Computed properties of Ca4TiSiO8 (Cmmm)

Ca4TiSiO8 was built from Ca2SiO4 (I4/mmm) by replacing 50% of the Si by Ge in an ordered pattern, then replacing Ge by Ti.

We optimised the atoms and lattice with plane-wave HSE06 in VASP, keeping the symmetry. We then ran r2SCAN+rVV10 (VASP) on the result. For comparison we relaxed it with r2SCAN (VASP) and the machine-learned potential SevenNet-0.

Computing times, on virtual CPUs of a shared Intel Xeon server
Method | k-points | One run
HSE06 (VASP) | 3×3×3 | 7 min on 16 CPUs
r2SCAN (VASP) | 6×5×6 | 5.2 min on 2 CPUs
r2SCAN+rVV10 (VASP) | 6×5×6 | 7.1 min on 2 CPUs
mBEEF (VASP) | 6×5×6 | 3.6 min on 4 CPUs
B3LYP (VASP) | 3×3×3 | 5.7 min on 16 CPUs
HSE06+BSE (VASP) | 5×4×5 | 19 min on 16 CPUs
SevenNet-0 | n/a | under 1 s on 1 CPU
One run is the wall time to compute the 14-atom cell from scratch, at fixed geometry with those k-points, plus any analysis of its bands, orbitals and charges, which differs between methods. Semilocal runs correct the energies, forces and stresses of HSE06 (VASP) for a coarse k-mesh, and a single run's time leaves them out. The time of a method with +BSE in its name includes its semilocal bands and screening, but not the run whose gap it borrows.

The HSE06 k-mesh is coarse, which can put its gap about 0.05 eV off.

{"space_group": "Cmmm (No. 65)", "abc_angstrom": [5.194, 11.851, 5.19], "angles": [90, 90, 90], "sites": [["O", "8o", 0.2601, 0, 0.2605], ["O", "4i", 0, 0.1648, 0], ["O", "4j", 0, 0.3449, 0.5], ["Ti", "2a", 0, 0, 0], ["Si", "2c", 0, 0.5, 0.5], ["Ca", "4i", 0, 0.3552, 0], ["Ca", "4j", 0, 0.149, 0.5]]}

Ti has 6 O at 1.91 to 1.95 Å; Si has 6 O at 1.76 to 1.84 Å.

Band gap (eV): HSE06 gives 4.46, r2SCAN gives 3.21, r2SCAN+rVV10 gives 3.24
Formation energy (eV/atom): HSE06 gives −3.138, r2SCAN gives −3.315, SevenNet-0 gives −3.029
Volume per atom (Å³): HSE06 gives 11.41, r2SCAN gives 11.46, SevenNet-0 gives 11.72
Highest TO phonon at Γ (cm⁻¹): SevenNet-0 gives 848

In HSE06 the gap is direct; the valence edge is mainly O p; the conduction edge is mainly Ti d. Excitons were added by the Bethe-Salpeter equation (HSE06+BSE, in VASP), on PBEsol bands moved rigidly to the gap of HSE06. In tests, such excitons' binding energies lay up to 35% above those of published calculations. The ions are held still. In a polar crystal their screening weakens the real binding, at times severalfold if it is well under 1 eV. The equation's k-mesh and limited bands can put its refractive index 5% off, or 10% near the absorption edge. HSE06's gap is often 1 to 3 eV too narrow in a wide-gap crystal, and about 1 eV in a thin film, which puts the excitons too low by as much, and an index up to 15% too high. In HSE06+BSE, the lowest direct exciton's binding energy is 0.65 eV and the mean refractive index at 589 nm is 2.14. The binding energy counts from the smallest direct gap, and that exciton is dark or weak.

At 0 K, PBEsol in the program VASP finds it unstable, with imaginary vibration at the zone centre (down to 45i cm⁻¹).